Relaxed structures: Gd7RuI12

In Gd7RuI12, one Gd atom in 14 (6-fold site) was replaced by La or Hf. All runs used one cell of 40 atoms, in which the atoms and the lattice relaxed.

Gd7RuI12 (R-3), spin-polarized, relaxed in r2SCAN:
{"group": "R-3", "cell": {"a": 15.782, "c": 10.698}, "sites": [["Gd", "3a", 0, 0, 0], ["Gd", "18f", 0.0432, 0.887, 0.3515], ["I", "18f", 0.0223, 0.4359, 0.1617], ["I", "18f", 0.0522, 0.8671, 0.8405], ["Ru", "3b", 0, 0, 0.5]]}

La substituting for Gd (6-fold site) in Gd7RuI12 (R-3), 1 in 14, spin-polarized, relaxed in PBEsol:
{"group": "R-3", "cell": {"a": 15.482, "c": 21.263}, "sites": [["Gd", "3b", 0, 0, 0.5], ["Gd", "18f", 0.0442, 0.884, 0.3222], ["Gd", "18f", 0.0443, 0.8846, 0.8235], ["I", "18f", 0.0181, 0.4327, 0.4187], ["I", "18f", 0.0185, 0.4323, 0.9189], ["I", "18f", 0.051, 0.8674, 0.5813], ["I", "18f", 0.0535, 0.8631, 0.0831], ["La", "3a", 0, 0, 0], ["Ru", "6c", 0, 0, 0.2498]]}

La substituting for Gd (6-fold site) in Gd7RuI12 (R-3), 1 in 14, spin-polarized, relaxed in r2SCAN:
{"group": "R-3", "cell": {"a": 15.797, "c": 21.437}, "sites": [["Gd", "3b", 0, 0, 0.5], ["Gd", "18f", 0.0428, 0.8866, 0.324], ["Gd", "18f", 0.043, 0.8873, 0.8243], ["I", "18f", 0.022, 0.4367, 0.4189], ["I", "18f", 0.0225, 0.4366, 0.9193], ["I", "18f", 0.0512, 0.8672, 0.58], ["I", "18f", 0.0541, 0.8628, 0.0826], ["La", "3a", 0, 0, 0], ["Ru", "6c", 0, 0, 0.2503]]}

Hf substituting for Gd (6-fold site) in Gd7RuI12 (R-3), 1 in 14, spin-polarized, relaxed in PBEsol (doubtful):
{"group": "R-3", "cell": {"a": 15.491, "c": 20.83}, "sites": [["Gd", "3b", 0, 0, 0.5], ["Gd", "18f", 0.0445, 0.8857, 0.8274], ["Gd", "18f", 0.0457, 0.8852, 0.3222], ["Hf", "3a", 0, 0, 0], ["I", "18f", 0.0189, 0.4311, 0.9175], ["I", "18f", 0.0205, 0.433, 0.4193], ["I", "18f", 0.0499, 0.8717, 0.0742], ["I", "18f", 0.0531, 0.867, 0.5809], ["Ru", "6c", 0, 0, 0.2484]]}

Hf substituting for Gd (6-fold site) in Gd7RuI12 (R-3), 1 in 14, spin-polarized, relaxed in r2SCAN:
{"group": "R-3", "cell": {"a": 15.818, "c": 20.935}, "sites": [["Gd", "3b", 0, 0, 0.5], ["Gd", "18f", 0.0435, 0.8875, 0.8308], ["Gd", "18f", 0.0446, 0.8876, 0.322], ["Hf", "3a", 0, 0, 0], ["I", "18f", 0.0225, 0.4352, 0.9175], ["I", "18f", 0.0245, 0.4369, 0.4201], ["I", "18f", 0.051, 0.8695, 0.0742], ["I", "18f", 0.0531, 0.868, 0.5808], ["Ru", "6c", 0, 0, 0.2472]]}
